Relaxed structures: NiO

Films of NiO with (001) faces were cut to different thicknesses. Each has the bulk's composition, and bare surfaces. The in-plane lattice was held at the bulk's, and all atoms relaxed.

The (001) surface of NiO (Fm-3m), 4.2 Å film, spin-polarized, not the ground state, relaxed in PBE (VASP) (doubtful):
4
Lattice="2.9789 0 0 0 2.9789 0 0 0 15.1065" pbc="T T F"
O 0 0 6.517
Ni 1.489 1.489 6.529
Ni 0 0 8.577
O 1.489 1.489 8.59
